Relaxed structures: Pd9CdIn2

In Pd9CdIn2, every In atom was replaced by Mg or Al. Each began in the structure of Pd9CdIn2, and the atoms and the lattice relaxed within its symmetry.

Pd9CdIn2 (P-3m1), relaxed in r2SCAN+rVV10 (our DFT code):
{"group": "P-3m1", "cell": {"a": 5.624, "c": 6.885}, "sites": [["Cd", "1a", 0, 0, 0], ["In", "2d", "1/3", "2/3", 0.669], ["Pd", "3e", 0, 0.5, 0], ["Pd", "6i", 0.1672, 0.3343, 0.3348]]}

Pd9CdIn2 (P-3m1), relaxed in MS-B86bl (VASP):
{"group": "P-3m1", "cell": {"a": 5.639, "c": 6.914}, "sites": [["Cd", "1a", 0, 0, 0], ["In", "2d", "1/3", "2/3", 0.669], ["Pd", "3e", 0, 0.5, 0], ["Pd", "6i", 0.1673, 0.3346, 0.335]]}

Pd9CdIn2 (P-3m1), relaxed in HISS (our DFT code):
{"group": "P-3m1", "cell": {"a": 5.66, "c": 6.912}, "sites": [["Cd", "1a", 0, 0, 0], ["In", "2d", "1/3", "2/3", 0.6694], ["Pd", "3e", 0, 0.5, 0], ["Pd", "6i", 0.1675, 0.3349, 0.3355]]}

Pd9Mg2Cd (P-3m1), relaxed in PBEsol (our DFT code):
{"group": "P-3m1", "cell": {"a": 5.547, "c": 6.8}, "sites": [["Cd", "1a", 0, 0, 0], ["Mg", "2d", "1/3", "2/3", 0.6661], ["Pd", "3e", 0, 0.5, 0], ["Pd", "6i", 0.1673, 0.3346, 0.3351]]}

Pd9Mg2Cd (P-3m1), relaxed in MS-B86bl (VASP):
{"group": "P-3m1", "cell": {"a": 5.581, "c": 6.839}, "sites": [["Cd", "1a", 0, 0, 0], ["Mg", "2d", "1/3", "2/3", 0.6661], ["Pd", "3e", 0, 0.5, 0], ["Pd", "6i", 0.1674, 0.3349, 0.3355]]}

Pd9Mg2Cd (P-3m1), relaxed in HISS (our DFT code):
{"group": "P-3m1", "cell": {"a": 5.603, "c": 6.865}, "sites": [["Cd", "1a", 0, 0, 0], ["Mg", "2d", "1/3", "2/3", 0.6665], ["Pd", "3e", 0, 0.5, 0], ["Pd", "6i", 0.1674, 0.3349, 0.3353]]}

Pd9Al2Cd (P-3m1), relaxed in PBEsol (our DFT code):
{"group": "P-3m1", "cell": {"a": 5.501, "c": 6.723}, "sites": [["Al", "2d", "1/3", "2/3", 0.6712], ["Cd", "1a", 0, 0, 0], ["Pd", "3e", 0, 0.5, 0], ["Pd", "6i", 0.1692, 0.3384, 0.3395]]}

Pd9Al2Cd (P-3m1), relaxed in LDA (VASP):
{"group": "P-3m1", "cell": {"a": 5.46, "c": 6.671}, "sites": [["Al", "2d", "1/3", "2/3", 0.6711], ["Cd", "1a", 0, 0, 0], ["Pd", "3e", 0, 0.5, 0], ["Pd", "6i", 0.1692, 0.3384, 0.3396]]}

Pd9Al2Cd (P-3m1), relaxed in r2SCAN+rVV10 (our DFT code):
{"group": "P-3m1", "cell": {"a": 5.516, "c": 6.736}, "sites": [["Al", "2d", "1/3", "2/3", 0.6717], ["Cd", "1a", 0, 0, 0], ["Pd", "3e", 0, 0.5, 0], ["Pd", "6i", 0.1693, 0.3386, 0.3397]]}

Pd9Al2Cd (P-3m1), relaxed in MS-B86bl (VASP):
{"group": "P-3m1", "cell": {"a": 5.526, "c": 6.753}, "sites": [["Al", "2d", "1/3", "2/3", 0.6716], ["Cd", "1a", 0, 0, 0], ["Pd", "3e", 0, 0.5, 0], ["Pd", "6i", 0.1695, 0.339, 0.3402]]}

Pd9Al2Cd (P-3m1), relaxed in HSE06 (our DFT code):
{"group": "P-3m1", "cell": {"a": 5.55, "c": 6.757}, "sites": [["Al", "2d", "1/3", "2/3", 0.6714], ["Cd", "1a", 0, 0, 0], ["Pd", "3e", 0, 0.5, 0], ["Pd", "6i", 0.1695, 0.339, 0.3401]]}

Pd9Al2Cd (P-3m1), relaxed in HISS (our DFT code):
{"group": "P-3m1", "cell": {"a": 5.547, "c": 6.756}, "sites": [["Al", "2d", "1/3", "2/3", 0.6707], ["Cd", "1a", 0, 0, 0], ["Pd", "3e", 0, 0.5, 0], ["Pd", "6i", 0.1694, 0.3389, 0.3399]]}

Pd9Al2Cd (P-3m1), held on the lattice of Pd9CdIn2, relaxed in r2SCAN (our DFT code):
{"group": "P-3m1", "cell": {"a": 5.652, "c": 6.92}, "sites": [["Al", "2d", "1/3", "2/3", 0.6725], ["Cd", "1a", 0, 0, 0], ["Pd", "3e", 0, 0.5, 0], ["Pd", "6i", 0.1698, 0.3396, 0.3408]]}

Pd9Al2Cd (P-3m1), held on the lattice of Pd9CdIn2, relaxed in PBEsol (our DFT code):
{"group": "P-3m1", "cell": {"a": 5.608, "c": 6.869}, "sites": [["Al", "2d", "1/3", "2/3", 0.6717], ["Cd", "1a", 0, 0, 0], ["Pd", "3e", 0, 0.5, 0], ["Pd", "6i", 0.1695, 0.3389, 0.3402]]}

Pd9Al2Cd (P-3m1), held on the lattice of Pd9CdIn2, relaxed in MS-B86bl (VASP):
{"group": "P-3m1", "cell": {"a": 5.639, "c": 6.914}, "sites": [["Al", "2d", "1/3", "2/3", 0.672], ["Cd", "1a", 0, 0, 0], ["Pd", "3e", 0, 0.5, 0], ["Pd", "6i", 0.1698, 0.3397, 0.3411]]}

Pd9Al2Cd (P-3m1), held on the lattice of Pd9CdIn2, relaxed in HISS (our DFT code):
{"group": "P-3m1", "cell": {"a": 5.66, "c": 6.912}, "sites": [["Al", "2d", "1/3", "2/3", 0.6702], ["Cd", "1a", 0, 0, 0], ["Pd", "3e", 0, 0.5, 0], ["Pd", "6i", 0.1698, 0.3396, 0.3407]]}
